Relaxed structures: Ba6IrPtAu2

One point defect at a time was put into Ba6IrPtAu2: Ba vacancy (site 1 of 2); Au vacancy (site 1 of 2); Pt interstitial. The perfect cell has 30 atoms. Its lattice was held, and the atoms relaxed.

Ba6IrPtAu2 (R3), relaxed in PBEsol:
{"group": "R3", "cell": {"a": 7.856, "c": 21.57}, "sites": [["Au", "3a", 0, 0, 0.4293], ["Au", "3a", 0, 0, 0.9309], ["Ba", "9b", 0.0118, 0.6393, 0.4973], ["Ba", "9b", 0.0334, 0.3336, 0.3332], ["Ir", "3a", 0, 0, 0.7446], ["Pt", "3a", 0, 0, 0.2451]]}

A neutral Ba vacancy (site 1 of 2) in Ba6IrPtAu2 (R3), 30-atom cell, relaxed in r2SCAN:
29
Lattice="-7.9741 0 0 3.987 -6.9058 0 0 0 22.1508" pbc="T T T"
Ir -0.01 -4.499 1.654
Au -3.987 -2.217 1.986
Ba 1.365 -6.579 3.602
Ba -2.446 -4.723 3.625
Ba 1.079 -2.384 3.634
Pt -0.016 -0.013 5.455
Au -0.013 -4.644 5.919
Ba -1.476 -2.115 7.496
Ba -5.494 -0.335 7.511
Ba -5.071 -4.736 7.556
Ir -3.999 -2.427 9.249
Au 0.023 -0.165 9.796
Ba -2.5 -4.428 11.156
Ba -2.956 -0.331 11.234
Ba -6.388 -2.728 11.296
Pt -0.018 -4.908 13.122
Au -3.86 -2.595 13.642
Ba 2.674 -5.355 14.69
Ba -5.645 -0.073 14.84
Au -0.039 -4.339 15.919
Ir -3.902 -6.587 17.166
Ba -2.674 -4.149 18.001
Ba -6.647 -2.155 18.248
Ba 1.255 -6.705 18.27
Au -3.95 -6.627 20.021
Pt -4.006 -2.097 20.092
Ba -1.208 -6.748 22.041
Ba -5.404 -4.338 22.029
Ba -1.398 -2.292 22.022

A neutral Ba vacancy (site 1 of 2) in Ba6IrPtAu2 (R3), 30-atom cell, relaxed in PBEsol:
29
Lattice="-7.8562 0 0 3.9281 -6.8037 0 0 0 21.5696" pbc="T T T"
Ir -0.012 -4.433 1.618
Au -3.928 -2.182 1.892
Ba 1.334 -6.496 3.508
Ba -2.425 -4.635 3.534
Ba 1.082 -2.347 3.547
Pt -0.02 -0.008 5.309
Au -0.018 -4.571 5.754
Ba -1.449 -2.078 7.291
Ba -5.424 -0.311 7.307
Ba -5.015 -4.677 7.362
Ir -3.95 -2.384 9.004
Au 0.022 -0.165 9.558
Ba -2.467 -4.349 10.86
Ba -2.922 -0.322 10.945
Ba -6.285 -2.68 11.032
Pt -0.027 -4.815 12.769
Au -3.775 -2.558 13.325
Ba 2.639 -5.294 14.279
Ba -5.553 -0.074 14.459
Au -0.031 -4.263 15.503
Ir -3.846 -6.514 16.698
Ba -2.634 -4.066 17.505
Ba 1.222 -6.616 17.79
Ba -6.534 -2.156 17.787
Au -3.884 -6.527 19.489
Pt -3.94 -2.082 19.594
Ba -5.319 -4.294 21.447
Ba -1.364 -2.252 21.436
Ba -1.203 -6.646 21.454

A neutral Au vacancy (site 1 of 2) in Ba6IrPtAu2 (R3), 30-atom cell, relaxed in r2SCAN:
29
Lattice="-7.9741 0 0 3.987 -6.9058 0 0 0 22.1508" pbc="T T T"
Ba -1.073 -6.898 0.02
Ba 2.523 -4.387 0.02
Ba -1.45 -2.527 0.02
Ir 0 -4.604 1.647
Au -3.987 -2.302 2.116
Ba 1.387 -6.634 3.632
Ba -2.451 -4.79 3.632
Ba 1.064 -2.388 3.632
Pt 0 0 5.412
Au 0 -4.604 5.863
Ba -5.037 -4.6 7.387
Ba -1.472 -2.062 7.387
Ba -5.453 -0.244 7.387
Ir -3.987 -2.302 9.094
Au 0 0 9.533
Ba -2.598 -4.319 11.017
Ba -6.428 -2.497 11.017
Ba -2.935 -0.091 11.017
Pt 0 -4.604 12.806
Au -3.987 -2.302 13.263
Ba -1.469 -6.669 14.773
Ba 2.523 -4.843 14.773
Ba -1.054 -2.299 14.773
Ir 0 0 16.585
Au 0 -4.604 16.894
Ba -2.923 -4.657 18.352
Ba -6.559 -2.045 18.352
Ba -2.479 -0.203 18.352
Pt -3.987 -2.302 20.221

A neutral Au vacancy (site 1 of 2) in Ba6IrPtAu2 (R3), 30-atom cell, relaxed in PBEsol:
29
Lattice="-7.8562 0 0 3.9281 -6.8037 0 0 0 21.5696" pbc="T T T"
Ba -1.094 -6.784 0.007
Ba 2.494 -4.359 0.007
Ba -1.4 -2.464 0.007
Ir 0 -4.536 1.61
Au -3.928 -2.268 1.994
Ba 1.354 -6.56 3.536
Ba -2.43 -4.696 3.536
Ba 1.076 -2.351 3.536
Pt 0 0 5.271
Au 0 -4.536 5.689
Ba -4.975 -4.537 7.187
Ba -1.439 -2.04 7.187
Ba -5.37 -0.226 7.187
Ir -3.928 -2.268 8.869
Au 0 0 9.27
Ba -2.56 -4.267 10.734
Ba -6.344 -2.453 10.734
Ba -2.88 -0.083 10.734
Pt 0 -4.536 12.489
Au -3.928 -2.268 12.903
Ba -1.441 -6.581 14.388
Ba 2.492 -4.761 14.388
Ba -1.051 -2.265 14.388
Ir 0 0 16.165
Au 0 -4.536 16.448
Ba -2.869 -4.583 17.888
Ba -6.463 -2.027 17.888
Ba -2.453 -0.193 17.888
Pt -3.928 -2.268 19.727

A neutral Pt interstitial in Ba6IrPtAu2 (R3), 30-atom cell, relaxed in r2SCAN:
31
Lattice="-7.9741 0 0 3.987 -6.9058 0 0 0 22.1508" pbc="T T T"
Ba -5.45 -4.367 0.073
Ba -1.468 -2.536 0.073
Ba -5.044 -0.003 0.073
Pt 0 0 1.372
Ir 0 -4.604 1.755
Au -3.987 -2.302 2.269
Ba 1.573 -6.599 3.508
Ba -2.515 -4.968 3.508
Ba 0.942 -2.244 3.508
Pt 0 0 5.594
Au 0 -4.604 5.71
Ba -5.102 -4.569 7.393
Ba -1.466 -2.134 7.393
Ba -5.393 -0.202 7.393
Ir -3.987 -2.302 9.109
Au 0 0 9.461
Ba -2.617 -4.339 11.029
Ba -6.436 -2.47 11.029
Ba -2.908 -0.097 11.029
Pt 0 -4.604 12.797
Au -3.987 -2.302 13.272
Ba -1.462 -6.656 14.787
Ba 2.508 -4.844 14.787
Ba -1.046 -2.312 14.787
Ir 0 0 16.461
Au 0 -4.604 16.978
Ba -2.964 -4.707 18.421
Ba -6.581 -1.986 18.421
Ba -2.416 -0.213 18.421
Pt -3.987 -2.302 20.19
Au 0 0 20.709

A neutral Pt interstitial in Ba6IrPtAu2 (R3), 30-atom cell, relaxed in PBEsol:
31
Lattice="-7.8562 0 0 3.9281 -6.8037 0 0 0 21.5696" pbc="T T T"
Ba -1.027 -6.751 0.139
Ba 2.432 -4.318 0.139
Ba -1.405 -2.539 0.139
Pt 0 0 1.333
Ir 0 -4.536 2.149
Au -3.928 -2.268 2.143
Ba 1.634 -6.669 3.484
Ba -2.664 -4.885 3.484
Ba 1.03 -2.054 3.484
Au 0 -4.536 5.159
Pt 0 0 5.798
Ba -5.215 -4.351 7.147
Ba -1.481 -2.341 7.147
Ba -5.089 -0.112 7.147
Au 0 0 8.758
Ir -3.928 -2.268 8.941
Ba -2.639 -4.405 10.691
Ba -6.423 -2.316 10.691
Ba -2.722 -0.083 10.691
Pt 0 -4.536 12.411
Au -3.928 -2.268 12.797
Ba -1.412 -6.573 14.38
Ba 2.47 -4.74 14.38
Ba -1.059 -2.295 14.38
Ir 0 0 16.044
Au 0 -4.536 16.531
Ba -2.921 -4.624 17.963
Ba -6.472 -1.963 17.963
Ba -2.392 -0.218 17.963
Pt -3.928 -2.268 19.767
Au 0 0 20.158
